Relaxed structures: VTaC2

Films of VTaC2 with (100) faces were cut to different thicknesses. Each has the bulk's composition, and bare surfaces. The in-plane lattice was held at the bulk's, and all atoms relaxed.

VTaC2 (C2/m), relaxed in PBEsol:
{"group": "C2/m", "cell": {"a": 13.272, "b": 3.043, "c": 6.062, "beta": 103.44}, "sites": [["C", "4i", 0.0041, 0.5, 0.261], ["C", "4i", 0.1663, 0, 0.5705], ["C", "4i", 0.1674, 0, 0.0894], ["Ta", "2a", 0, 0, 0], ["Ta", "4i", 0.1661, 0.5, 0.8215], ["V", "2c", 0, 0, 0.5], ["V", "4i", 0.1653, 0.5, 0.3401]]}

The (100) surface of VTaC2 (C2/m), 6.5 Å film, relaxed in r2SCAN:
12
Lattice="3.0618 0 0 0 6.1016 0 0 0 17.3214" pbc="T T F"
C 1.531 1.593 6.423
C 1.531 4.526 6.46
Ta 0 6.097 6.588
V 0 3.086 6.711
C 0 6.077 8.649
Ta 1.531 1.553 8.661
C 0 3.129 8.673
V 1.531 4.603 8.661
V 0 0.019 10.61
Ta 0 3.11 10.733
C 1.531 1.512 10.899
C 1.531 4.681 10.861

The (100) surface of VTaC2 (C2/m), 6.5 Å film, relaxed in PBEsol:
12
Lattice="3.0434 0 0 0 6.0626 0 0 0 17.3214" pbc="T T F"
C 1.522 1.589 6.428
C 1.522 4.493 6.474
Ta 0 6.058 6.596
V 0 3.065 6.718
Ta 1.522 1.543 8.661
C 0 3.116 8.667
V 1.522 4.574 8.661
C 0 6.032 8.654
V 0 0.02 10.604
Ta 0 3.09 10.725
C 1.522 4.655 10.848
C 1.522 1.496 10.893

The (100) surface of VTaC2 (C2/m), 12.9 Å film, relaxed in r2SCAN:
24
Lattice="3.0618 0 0 0 6.1016 0 0 0 23.7759" pbc="T T F"
C 1.531 1.616 6.409
C 1.531 4.558 6.445
Ta 0 0.03 6.571
V 0 3.11 6.654
C 0 0.006 8.629
C 0 3.158 8.596
Ta 1.531 1.601 8.675
V 1.531 4.605 8.652
V 0 6.095 10.696
C 1.531 1.54 10.813
Ta 0 3.185 10.808
C 1.531 4.705 10.814
Ta 1.531 1.473 12.967
C 0 3.118 12.963
C 0 6.055 12.962
V 1.531 4.665 13.08
V 0 0.053 15.124
Ta 0 3.057 15.101
C 1.531 4.652 15.147
C 1.531 1.5 15.18
V 1.531 1.547 17.122
Ta 1.531 4.628 17.205
C 0 0.1 17.33
C 0 3.042 17.367

The (100) surface of VTaC2 (C2/m), 12.9 Å film, relaxed in PBEsol:
24
Lattice="3.0434 0 0 0 6.0626 0 0 0 23.7759" pbc="T T F"
C 1.522 1.608 6.432
C 1.522 4.521 6.479
Ta 0 0.026 6.599
V 0 3.085 6.682
C 0 3.141 8.614
Ta 1.522 1.584 8.689
V 1.522 4.575 8.676
C 0 6.058 8.656
V 0 0.002 10.719
C 1.522 1.522 10.82
Ta 0 3.155 10.809
C 1.522 4.679 10.825
Ta 1.522 1.473 12.967
C 0 3.106 12.956
C 0 6.012 12.951
V 1.522 4.626 13.057
V 0 0.053 15.1
Ta 0 3.044 15.087
C 1.522 4.632 15.12
C 1.522 1.487 15.162
V 1.522 1.543 17.094
Ta 1.522 4.602 17.177
C 0 0.107 17.296
C 0 3.02 17.343

The (100) surface of VTaC2 (C2/m), 19.4 Å film, relaxed in r2SCAN:
36
Lattice="3.0618 0 0 0 6.1016 0 0 0 30.2304" pbc="T T F"
C 1.531 1.624 6.385
C 1.531 4.567 6.422
Ta 0 0.039 6.545
V 0 3.119 6.631
C 0 0.015 8.605
C 0 3.167 8.573
V 1.531 4.609 8.631
Ta 1.531 1.612 8.652
V 0 0.004 10.688
C 1.531 1.553 10.792
Ta 0 3.195 10.783
C 1.531 4.716 10.779
C 0 3.136 12.941
C 0 6.081 12.938
Ta 1.531 1.5 12.956
V 1.531 4.682 13.032
V 0 0.054 15.115
Ta 0 3.105 15.115
C 1.531 4.677 15.075
C 1.531 1.534 15.156
V 1.531 1.528 17.198
C 0 0.13 17.293
C 0 3.075 17.29
Ta 1.531 4.71 17.275
Ta 0 3.015 19.447
C 1.531 4.658 19.439
V 0 0.105 19.542
C 1.531 1.495 19.451
C 0 0.094 21.625
V 1.531 1.602 21.6
Ta 1.531 4.599 21.579
C 0 3.044 21.658
V 0 3.092 23.6
Ta 0 0.07 23.685
C 1.531 1.643 23.808
C 1.531 4.586 23.845

The (100) surface of VTaC2 (C2/m), 19.4 Å film, relaxed in PBEsol:
36
Lattice="3.0434 0 0 0 6.0626 0 0 0 30.2304" pbc="T T F"
C 1.522 1.614 6.429
C 1.522 4.528 6.476
Ta 0 0.033 6.593
V 0 3.091 6.677
C 0 3.147 8.611
C 0 0.002 8.653
Ta 1.522 1.592 8.686
V 1.522 4.578 8.672
V 0 0.009 10.732
C 1.522 1.53 10.819
Ta 0 3.163 10.804
C 1.522 4.687 10.808
C 0 6.034 12.948
Ta 1.522 1.496 12.975
C 0 3.12 12.952
V 1.522 4.64 13.029
V 0 0.054 15.115
Ta 0 3.085 15.115
C 1.522 4.655 15.068
C 1.522 1.516 15.163
V 1.522 1.531 17.202
C 0 0.137 17.282
C 0 3.051 17.278
Ta 1.522 4.675 17.256
C 1.522 1.484 19.422
Ta 0 3.008 19.426
C 1.522 4.64 19.411
V 0 0.099 19.499
Ta 1.522 4.579 21.544
C 0 0.106 21.578
V 1.522 1.593 21.558
C 0 3.024 21.62
Ta 0 0.076 23.637
V 0 3.08 23.553
C 1.522 1.643 23.755
C 1.522 4.556 23.802
